Computed properties of V2Si3C3Sn2 (P3m1)

This crystal was modelled from Ge2Si3C3Sn2 (P3m1; itself made from SiC by substitution) by replacing Ge by V.

Structure relaxed by rev-vdW-DF2 in the program VASP. Also run on that structure: LDA (GPAW).

Computing times, on virtual CPUs of a shared server
Method | k-points | One run
rev-vdW-DF2 (VASP) | 11×11×2 | not given
LDA (GPAW) | 11×11×2 | 4.1 min on 6 CPUs
One run is the wall time to compute the 10-atom cell from scratch, at fixed geometry with those k-points, plus any analysis of its bands, orbitals and charges, which differs between methods.

A machine-learned potential finds that this structure, once disturbed, distorts and gains at least 189 meV per atom. The density of states is a broadened average over interpolated bands, and can be 20% or more from the value at the Fermi level itself. The formation energy's elemental references include diamond-cubic C. The spins were started parallel, and another order may lie lower.

data_V2Si3C3Sn2
_symmetry_space_group_name_H-M 'P3m1'
_symmetry_Int_Tables_number 156
_cell_length_a 3.141
_cell_length_b 3.141
_cell_length_c 17.549
_cell_angle_alpha 90
_cell_angle_beta 90
_cell_angle_gamma 120
loop_
_atom_site_label
_atom_site_fract_x
_atom_site_fract_y
_atom_site_fract_z
C1 0.6667 0.3333 0.2986
C2 0.3333 0.6667 0.1576
C3 0.3333 0.6667 0.7686
Si1 0 0 0.8042
Si2 0.3333 0.6667 0.0506
Si3 0.6667 0.3333 0.1939
V1 0 0 0.9519
V2 0 0 0.5194
Sn1 0 0 0.364
Sn2 0.3333 0.6667 0.6411

Property | rev-vdW-DF2 | LDA
Formation energy (eV/atom) | 0.473 | n/a
Spin moment per atom (μB) | 0.41 | 0.38
Volume per atom (Å³) | 15.00 | n/a
Density of states at E_F (states/eV per atom) | 0.71 | 0.79

It has no band gap in rev-vdW-DF2, and the states at the Fermi level are mainly V d.

In rev-vdW-DF2 it is unstable against its elements.